Relaxed structures: HfTiGe2Si2

Films of HfTiGe2Si2 with (110) faces were cut to different thicknesses. Each has the bulk's composition, and bare surfaces. Indices refer to the conventional cell of the ordered crystal (F222). The in-plane lattice was held at the bulk's, and all atoms relaxed.

The (110) surface of HfTiGe2Si2 (F222), 4.4 Å film, relaxed in PBE:
12
Lattice="4.9963 0 0 0 8.9138 0 0 0 16.597" pbc="T T F"
Si 3.058 4.304 6.412
Ge 1.143 2.863 6.862
Ge 2.197 6.482 7.072
Hf 1.302 0.169 7.421
Si 3.806 8.473 7.645
Ti 3.724 2.221 7.74
Ti 0.094 6.678 8.857
Si 0.012 4.016 8.952
Hf 2.516 4.626 9.176
Ge 1.621 2.025 9.525
Ge 2.675 7.32 9.735
Si 0.76 8.761 10.185

The (110) surface of HfTiGe2Si2 (F222), 6.5 Å film, relaxed in PBE:
18
Lattice="4.9963 0 0 0 8.9138 0 0 0 18.7738" pbc="T T F"
Ge 4.945 6.768 6.294
Si 2.886 4.28 6.45
Ge 2.226 6.505 7.563
Ge 1.293 2.675 7.692
Si 3.795 8.518 7.737
Si 4.841 4.626 7.94
Ti 3.768 2.149 8.178
Hf 1.269 0.113 8.275
Hf 2.545 4.567 9.387
Ti 0.047 6.619 9.387
Hf 3.822 0.113 10.498
Ti 1.323 2.149 10.595
Si 0.249 4.626 10.834
Si 1.296 8.518 11.037
Ge 3.798 2.675 11.082
Ge 2.865 6.505 11.211
Si 2.205 4.28 12.324
Ge 0.145 6.768 12.479

The (110) surface of HfTiGe2Si2 (F222), 8.7 Å film, relaxed in PBE:
24
Lattice="4.9963 0 0 0 8.9138 0 0 0 20.9507" pbc="T T F"
Ge 4.715 6.862 6.611
Si 2.125 4.084 6.77
Hf 1.299 0.033 7.215
Ti 3.788 2.284 7.386
Ge 2.349 6.537 7.748
Si 4.899 4.61 7.841
Si 3.793 8.84 8.452
Ge 1.247 2.284 8.561
Hf 2.499 4.495 9.526
Ti 0.032 6.686 9.493
Si 1.364 0.012 10
Ge 3.885 2.299 10.083
Ge 2.479 6.756 10.868
Si 0.003 4.469 10.951
Hf 3.864 0.038 11.425
Ti 1.335 2.229 11.458
Ge 0.12 6.741 12.39
Si 2.57 4.383 12.498
Si 1.464 0.153 13.109
Ge 4.014 2.08 13.203
Ti 2.575 6.741 13.565
Hf 0.068 4.49 13.735
Si 4.238 8.541 14.181
Ge 1.648 2.405 14.34
